Relaxed structures: NaLiH4O2BrI

Hydrostatic pressure was applied to NaLiH4O2BrI. The atoms and the lattice relaxed at each pressure.

NaLiH4O2BrI (Pm), relaxed in LDA (our DFT code):
{"group": "Pm", "cell": {"a": 5.212, "b": 4.247, "c": 6.473, "beta": 90.33}, "sites": [["Br", "1b", 0.2518, 0.5, 0.4812], ["H", "2c", 0.3662, 0.1829, 0.0473], ["H", "2c", 0.6054, 0.1832, 0.4675], ["I", "1b", 0.7392, 0.5, 0.9988], ["Li", "1a", 0.9806, 0, 0.2485], ["Na", "1a", 0.0247, 0, 0.7324], ["O", "1a", 0.2465, 0, 0.045], ["O", "1a", 0.7246, 0, 0.4648]]}

NaLiH4O2BrI (Pm), relaxed in r2SCAN+D3(BJ) (our DFT code):
{"group": "Pm", "cell": {"a": 5.421, "b": 4.302, "c": 6.584, "beta": 90.15}, "sites": [["Br", "1b", 0.2404, 0.5, 0.4818], ["H", "2c", 0.3604, 0.1773, 0.0479], ["H", "2c", 0.6134, 0.1775, 0.4671], ["I", "1b", 0.7418, 0.5, 0.9966], ["Li", "1a", 0.9835, 0, 0.249], ["Na", "1a", 0.0239, 0, 0.7331], ["O", "1a", 0.248, 0, 0.0446], ["O", "1a", 0.7253, 0, 0.4649]]}

NaLiH4O2BrI (Pm), relaxed in HSE06 (VASP):
{"group": "Pm", "cell": {"a": 5.455, "b": 4.381, "c": 6.75, "beta": 91.0}, "sites": [["Br", "1b", 0.7543, 0.5, 0.4863], ["H", "2c", 0.3832, 0.175, 0.4665], ["H", "2c", 0.6431, 0.1749, 0.0457], ["I", "1b", 0.2581, 0.5, 0.003], ["Li", "1a", 0.0195, 0, 0.2464], ["Na", "1a", 0.9783, 0, 0.7328], ["O", "1a", 0.2726, 0, 0.4635], ["O", "1a", 0.7539, 0, 0.0437]]}

NaLiH4O2BrI (Pm), relaxed in PBEsol+D3(BJ) (SIESTA):
{"group": "Pm", "cell": {"a": 5.222, "b": 4.207, "c": 6.505, "beta": 91.82}, "sites": [["Br", "1b", 0.2487, 0.5, 0.4751], ["H", "2c", 0.3752, 0.1855, 0.0516], ["H", "2c", 0.5962, 0.1857, 0.465], ["I", "1b", 0.7359, 0.5, 0.9931], ["Li", "1a", 0.9825, 0, 0.2512], ["Na", "1a", 0.0301, 0, 0.7331], ["O", "1a", 0.2533, 0, 0.0501], ["O", "1a", 0.7174, 0, 0.4641]]}

NaLiH4O2BrI (Pm), at 2 GPa, relaxed in r2SCAN (our DFT code):
{"group": "Pm", "cell": {"a": 5.344, "b": 4.229, "c": 6.432, "beta": 91.02}, "sites": [["Br", "1b", 0.2398, 0.5, 0.4799], ["H", "2c", 0.3647, 0.1805, 0.0515], ["H", "2c", 0.6087, 0.1806, 0.4673], ["I", "1b", 0.7418, 0.5, 0.9907], ["Li", "1a", 0.9817, 0, 0.2483], ["Na", "1a", 0.0277, 0, 0.7321], ["O", "1a", 0.2506, 0, 0.0475], ["O", "1a", 0.7222, 0, 0.4639]]}

NaLiH4O2BrI (Pm), at 2 GPa, relaxed in PBEsol (VASP):
{"group": "Pm", "cell": {"a": 5.227, "b": 4.211, "c": 6.419, "beta": 91.07}, "sites": [["Br", "1b", 0.2465, 0.5, 0.4786], ["H", "2c", 0.3717, 0.1845, 0.0506], ["H", "2c", 0.6, 0.1847, 0.4665], ["I", "1b", 0.7407, 0.5, 0.9942], ["Li", "1a", 0.981, 0, 0.2491], ["Na", "1a", 0.0278, 0, 0.7322], ["O", "1a", 0.2524, 0, 0.0481], ["O", "1a", 0.7186, 0, 0.4638]]}

NaLiH4O2BrI (Pm), at 2 GPa, relaxed in LDA (our DFT code):
{"group": "Pm", "cell": {"a": 5.142, "b": 4.15, "c": 6.26, "beta": 91.46}, "sites": [["Br", "1b", 0.2472, 0.5, 0.4782], ["H", "2c", 0.3718, 0.1872, 0.0524], ["H", "2c", 0.5998, 0.1874, 0.4675], ["I", "1b", 0.7404, 0.5, 0.99], ["Li", "1a", 0.9784, 0, 0.2477], ["Na", "1a", 0.0305, 0, 0.731], ["O", "1a", 0.2505, 0, 0.0497], ["O", "1a", 0.7205, 0, 0.4635]]}

NaLiH4O2BrI (Pm), at 2 GPa, relaxed in r2SCAN+D3(BJ) (our DFT code):
{"group": "Pm", "cell": {"a": 5.312, "b": 4.197, "c": 6.363, "beta": 91.34}, "sites": [["Br", "1b", 0.2396, 0.5, 0.4795], ["H", "2c", 0.3666, 0.1818, 0.0527], ["H", "2c", 0.6068, 0.1819, 0.4673], ["I", "1b", 0.7417, 0.5, 0.9885], ["Li", "1a", 0.9809, 0, 0.248], ["Na", "1a", 0.0291, 0, 0.7317], ["O", "1a", 0.2517, 0, 0.0488], ["O", "1a", 0.7209, 0, 0.4634]]}

NaLiH4O2BrI (Pm), at 2 GPa, relaxed in HSE06 (VASP):
{"group": "Pm", "cell": {"a": 5.339, "b": 4.252, "c": 6.481, "beta": 90.36}, "sites": [["Br", "1b", 0.2432, 0.5, 0.4816], ["H", "2c", 0.3634, 0.1802, 0.0493], ["H", "2c", 0.6096, 0.1803, 0.4671], ["I", "1b", 0.7419, 0.5, 0.9953], ["Li", "1a", 0.9811, 0, 0.2478], ["Na", "1a", 0.0259, 0, 0.7324], ["O", "1a", 0.25, 0, 0.0464], ["O", "1a", 0.7225, 0, 0.4638]]}

NaLiH4O2BrI (Pm), at 2 GPa, relaxed in PBEsol+D3(BJ) (SIESTA):
{"group": "Pm", "cell": {"a": 5.134, "b": 4.121, "c": 6.312, "beta": 93.37}, "sites": [["Br", "1b", 0.2443, 0.5, 0.4736], ["H", "2c", 0.3809, 0.1893, 0.0593], ["H", "2c", 0.591, 0.1895, 0.464], ["I", "1b", 0.7354, 0.5, 0.9806], ["Li", "1a", 0.9777, 0, 0.2486], ["Na", "1a", 0.0383, 0, 0.7317], ["O", "1a", 0.2571, 0, 0.058], ["O", "1a", 0.714, 0, 0.4608]]}

NaLiH4O2BrI (Pm), at 4 GPa, relaxed in r2SCAN (our DFT code):
{"group": "Pm", "cell": {"a": 5.258, "b": 4.148, "c": 6.266, "beta": 92.05}, "sites": [["Br", "1b", 0.2385, 0.5, 0.4787], ["H", "2c", 0.3697, 0.184, 0.056], ["H", "2c", 0.6036, 0.1841, 0.4669], ["I", "1b", 0.7414, 0.5, 0.9835], ["Li", "1a", 0.9792, 0, 0.2471], ["Na", "1a", 0.0323, 0, 0.731], ["O", "1a", 0.2537, 0, 0.0519], ["O", "1a", 0.7188, 0, 0.4618]]}

NaLiH4O2BrI (Pm), at 4 GPa, relaxed in PBEsol (VASP):
{"group": "Pm", "cell": {"a": 5.154, "b": 4.131, "c": 6.244, "beta": 92.25}, "sites": [["Br", "1b", 0.2433, 0.5, 0.4763], ["H", "2c", 0.3764, 0.1882, 0.0567], ["H", "2c", 0.5955, 0.1883, 0.4662], ["I", "1b", 0.7405, 0.5, 0.9848], ["Li", "1a", 0.9771, 0, 0.2471], ["Na", "1a", 0.0347, 0, 0.7306], ["O", "1a", 0.2556, 0, 0.0537], ["O", "1a", 0.7156, 0, 0.4617]]}

NaLiH4O2BrI (Pm), at 4 GPa, relaxed in LDA (our DFT code):
{"group": "Pm", "cell": {"a": 5.083, "b": 4.08, "c": 6.108, "beta": 92.41}, "sites": [["Br", "1b", 0.2436, 0.5, 0.4764], ["H", "2c", 0.3764, 0.1905, 0.0573], ["H", "2c", 0.5955, 0.1906, 0.4673], ["I", "1b", 0.7408, 0.5, 0.9825], ["Li", "1a", 0.9757, 0, 0.2462], ["Na", "1a", 0.0355, 0, 0.7299], ["O", "1a", 0.2538, 0, 0.0544], ["O", "1a", 0.7173, 0, 0.4616]]}

NaLiH4O2BrI (Pm), at 4 GPa, relaxed in r2SCAN+D3(BJ) (our DFT code):
{"group": "Pm", "cell": {"a": 5.23, "b": 4.12, "c": 6.208, "beta": 92.38}, "sites": [["Br", "1b", 0.2379, 0.5, 0.4786], ["H", "2c", 0.3715, 0.1852, 0.0572], ["H", "2c", 0.6019, 0.1853, 0.4667], ["I", "1b", 0.7414, 0.5, 0.9814], ["Li", "1a", 0.9787, 0, 0.2469], ["Na", "1a", 0.0334, 0, 0.7308], ["O", "1a", 0.2549, 0, 0.0534], ["O", "1a", 0.7176, 0, 0.461]]}

NaLiH4O2BrI (Pm), at 4 GPa, relaxed in SCAN+rVV10 (VASP):
{"group": "Pm", "cell": {"a": 5.198, "b": 4.122, "c": 6.201, "beta": 92.72}, "sites": [["Br", "1b", 0.2368, 0.5, 0.4806], ["H", "2c", 0.373, 0.1866, 0.0564], ["H", "2c", 0.6004, 0.1865, 0.4652], ["I", "1b", 0.7406, 0.5, 0.9808], ["Li", "1a", 0.9818, 0, 0.2484], ["Na", "1a", 0.0321, 0, 0.733], ["O", "1a", 0.2559, 0, 0.0546], ["O", "1a", 0.7166, 0, 0.4594]]}

NaLiH4O2BrI (Pm), at 4 GPa, relaxed in HSE06 (VASP):
{"group": "Pm", "cell": {"a": 5.255, "b": 4.165, "c": 6.297, "beta": 91.46}, "sites": [["Br", "1b", 0.2413, 0.5, 0.4792], ["H", "2c", 0.3684, 0.184, 0.0541], ["H", "2c", 0.6043, 0.1841, 0.4668], ["I", "1b", 0.742, 0.5, 0.988], ["Li", "1a", 0.9793, 0, 0.2471], ["Na", "1a", 0.0304, 0, 0.7311], ["O", "1a", 0.2533, 0, 0.0505], ["O", "1a", 0.7189, 0, 0.4622]]}

NaLiH4O2BrI (Pm), at 4 GPa, relaxed in PBEsol+D3(BJ) (SIESTA):
{"group": "Pm", "cell": {"a": 5.052, "b": 4.055, "c": 6.187, "beta": 94.68}, "sites": [["Br", "1b", 0.2391, 0.5, 0.4712], ["H", "2c", 0.3861, 0.1924, 0.0672], ["H", "2c", 0.5869, 0.1925, 0.4629], ["I", "1b", 0.7343, 0.5, 0.9693], ["Li", "1a", 0.972, 0, 0.2452], ["Na", "1a", 0.047, 0, 0.7311], ["O", "1a", 0.2606, 0, 0.0654], ["O", "1a", 0.7115, 0, 0.4576]]}

NaLiH4O2BrI (Pm), at 8 GPa, relaxed in r2SCAN (our DFT code):
{"group": "Pm", "cell": {"a": 5.128, "b": 4.031, "c": 6.045, "beta": 93.65}, "sites": [["Br", "1b", 0.2346, 0.5, 0.4767], ["H", "2c", 0.3778, 0.1894, 0.0637], ["H", "2c", 0.5962, 0.1893, 0.4658], ["I", "1b", 0.7408, 0.5, 0.9722], ["Li", "1a", 0.9752, 0, 0.2448], ["Na", "1a", 0.0394, 0, 0.7299], ["O", "1a", 0.2589, 0, 0.0597], ["O", "1a", 0.7138, 0, 0.4577]]}

NaLiH4O2BrI (Pm), at 8 GPa, relaxed in PBEsol (VASP):
{"group": "Pm", "cell": {"a": 5.032, "b": 4.015, "c": 6.026, "beta": 94.07}, "sites": [["Br", "1b", 0.2365, 0.5, 0.4722], ["H", "2c", 0.3842, 0.1937, 0.0669], ["H", "2c", 0.589, 0.1936, 0.4658], ["I", "1b", 0.7393, 0.5, 0.9692], ["Li", "1a", 0.9704, 0, 0.243], ["Na", "1a", 0.046, 0, 0.729], ["O", "1a", 0.2605, 0, 0.0632], ["O", "1a", 0.7115, 0, 0.458]]}

NaLiH4O2BrI (Pm), at 8 GPa, relaxed in LDA (our DFT code):
{"group": "Pm", "cell": {"a": 4.979, "b": 3.973, "c": 5.913, "beta": 94.0}, "sites": [["Br", "1b", 0.2368, 0.5, 0.4733], ["H", "2c", 0.3837, 0.1956, 0.066], ["H", "2c", 0.5894, 0.1955, 0.4664], ["I", "1b", 0.7404, 0.5, 0.9697], ["Li", "1a", 0.971, 0, 0.2431], ["Na", "1a", 0.0442, 0, 0.7287], ["O", "1a", 0.2588, 0, 0.0627], ["O", "1a", 0.7132, 0, 0.4576]]}

NaLiH4O2BrI (Pm), at 8 GPa, relaxed in r2SCAN+D3(BJ) (our DFT code):
{"group": "Pm", "cell": {"a": 5.104, "b": 4.006, "c": 6.005, "beta": 93.95}, "sites": [["Br", "1b", 0.2337, 0.5, 0.4767], ["H", "2c", 0.3793, 0.1905, 0.0648], ["H", "2c", 0.5949, 0.1904, 0.4654], ["I", "1b", 0.7406, 0.5, 0.9705], ["Li", "1a", 0.975, 0, 0.2447], ["Na", "1a", 0.0401, 0, 0.7299], ["O", "1a", 0.2598, 0, 0.0611], ["O", "1a", 0.7129, 0, 0.4566]]}

NaLiH4O2BrI (Pm), at 8 GPa, relaxed in HSE06 (VASP):
{"group": "Pm", "cell": {"a": 5.126, "b": 4.042, "c": 6.058, "beta": 93.27}, "sites": [["Br", "1b", 0.237, 0.5, 0.4766], ["H", "2c", 0.3763, 0.1896, 0.0626], ["H", "2c", 0.597, 0.1896, 0.466], ["I", "1b", 0.7411, 0.5, 0.9753], ["Li", "1a", 0.9751, 0, 0.2447], ["Na", "1a", 0.0386, 0, 0.7297], ["O", "1a", 0.2584, 0, 0.0586], ["O", "1a", 0.7138, 0, 0.4581]]}

NaLiH4O2BrI (Pm), at 8 GPa, relaxed in PBEsol+D3(BJ) (SIESTA):
{"group": "Pm", "cell": {"a": 4.9, "b": 3.955, "c": 6.047, "beta": 96.24}, "sites": [["Br", "1b", 0.2279, 0.5, 0.4636], ["H", "2c", 0.3939, 0.1972, 0.0783], ["H", "2c", 0.5812, 0.1971, 0.4639], ["I", "1b", 0.7316, 0.5, 0.9515], ["Li", "1a", 0.9614, 0, 0.2387], ["Na", "1a", 0.0653, 0, 0.7303], ["O", "1a", 0.2649, 0, 0.0752], ["O", "1a", 0.7093, 0, 0.4563]]}
